Relaxed structures: CuZn

In CuZn, every Cu atom was replaced by Mn, Y or Au. Each began in the structure of CuZn, and the atoms and the lattice relaxed within its symmetry.

CuZn (Pm-3m), relaxed in WC (Quantum ESPRESSO):
{"group": "Pm-3m", "cell": {"a": 2.908}, "sites": [["Cu", "1a", 0, 0, 0], ["Zn", "1b", 0.5, 0.5, 0.5]]}

MnZn (Pm-3m), spin-polarized, relaxed in WC (Quantum ESPRESSO):
{"group": "Pm-3m", "cell": {"a": 2.94}, "sites": [["Mn", "1a", 0, 0, 0], ["Zn", "1b", 0.5, 0.5, 0.5]]}

YZn (Pm-3m), relaxed in WC (Quantum ESPRESSO):
{"group": "Pm-3m", "cell": {"a": 3.515}, "sites": [["Y", "1a", 0, 0, 0], ["Zn", "1b", 0.5, 0.5, 0.5]]}

AuZn (Pm-3m), relaxed in WC (Quantum ESPRESSO):
{"group": "Pm-3m", "cell": {"a": 3.132}, "sites": [["Au", "1a", 0, 0, 0], ["Zn", "1b", 0.5, 0.5, 0.5]]}

AuZn (Pm-3m), relaxed in PBE (SIESTA):
{"group": "Pm-3m", "cell": {"a": 3.178}, "sites": [["Au", "1a", 0, 0, 0], ["Zn", "1b", 0.5, 0.5, 0.5]]}

AuZn (Pm-3m), held on the lattice of CuZn, relaxed in PBEsol (VASP):
{"group": "Pm-3m", "cell": {"a": 2.913}, "sites": [["Au", "1a", 0, 0, 0], ["Zn", "1b", 0.5, 0.5, 0.5]]}

AuZn (Pm-3m), held on the lattice of CuZn, relaxed in WC (Quantum ESPRESSO):
{"group": "Pm-3m", "cell": {"a": 2.908}, "sites": [["Au", "1a", 0, 0, 0], ["Zn", "1b", 0.5, 0.5, 0.5]]}

AuZn (Pm-3m), held on the lattice of CuZn, relaxed in r2SCAN (GPAW):
{"group": "Pm-3m", "cell": {"a": 2.927}, "sites": [["Au", "1a", 0, 0, 0], ["Zn", "1b", 0.5, 0.5, 0.5]]}
